Relaxed structures: MgHg2

Films of MgHg2 were cut with (001), (100), (110) or (101) faces. Each has the bulk's composition, and bare surfaces. The in-plane lattice was held at the bulk's, and all atoms relaxed.

MgHg2 (I4/mmm), relaxed in PBEsol (VASP):
{"group": "I4/mmm", "cell": {"a": 3.807, "c": 8.76}, "sites": [["Hg", "4e", 0, 0, 0.3333], ["Mg", "2a", 0, 0, 0]]}

The (001) surface of MgHg2 (I4/mmm), 8.8 Å film, relaxed in PBEsol (VASP):
6
Lattice="3.8066 0 0 0 3.8066 0 0 0 20.3012" pbc="T T F"
Hg 0 0 6.397
Mg 1.903 1.903 7.763
Hg 0 0 9.389
Hg 1.903 1.903 10.912
Mg 0 0 12.538
Hg 1.903 1.903 13.904

The (100) surface of MgHg2 (I4/mmm), 9.5 Å film, relaxed in PBEsol (VASP):
15
Lattice="8.7615 0 0 0 3.8066 0 0 0 20.626" pbc="T T F"
Hg 1.454 1.903 6.438
Hg 7.307 1.903 6.438
Mg 4.381 1.903 6.701
Mg 0 0 8.372
Hg 2.888 0 8.395
Hg 5.874 0 8.395
Hg 1.462 1.903 10.313
Mg 4.381 1.903 10.313
Hg 7.3 1.903 10.313
Hg 2.888 0 12.231
Hg 5.874 0 12.231
Mg 0 0 12.254
Mg 4.381 1.903 13.925
Hg 1.454 1.903 14.188
Hg 7.307 1.903 14.188

The (110) surface of MgHg2 (I4/mmm), 10.8 Å film, relaxed in PBEsol (VASP):
12
Lattice="5.1416 -0.0054 0 -2.3186 4.5892 0 0 0 21.0886" pbc="T T F"
Hg 3.892 0.764 6.366
Hg -1.069 3.82 6.366
Mg 1.412 2.292 6.575
Mg 0 0 9.142
Hg 2.658 1.524 9.196
Hg 0.165 3.06 9.196
Hg 3.895 0.762 11.892
Mg 1.412 2.292 11.947
Hg -1.072 3.821 11.892
Mg 0 0 14.514
Hg 2.661 1.522 14.723
Hg 0.162 3.061 14.723

The (101) surface of MgHg2 (I4/mmm), 10.5 Å film, relaxed in PBEsol (VASP):
9
Lattice="3.8066 0 0 -1.9033 4.7764 0 0 0 22.3204" pbc="T T F"
Hg 1.903 0.103 6.569
Mg 1.903 2.945 7.592
Hg 0 1.063 8.809
Hg 0 3.792 9.99
Mg 1.903 1.731 11.16
Hg 1.903 4.445 12.331
Hg 0 2.398 13.511
Mg 1.903 0.516 14.729
Hg 1.903 3.358 15.751
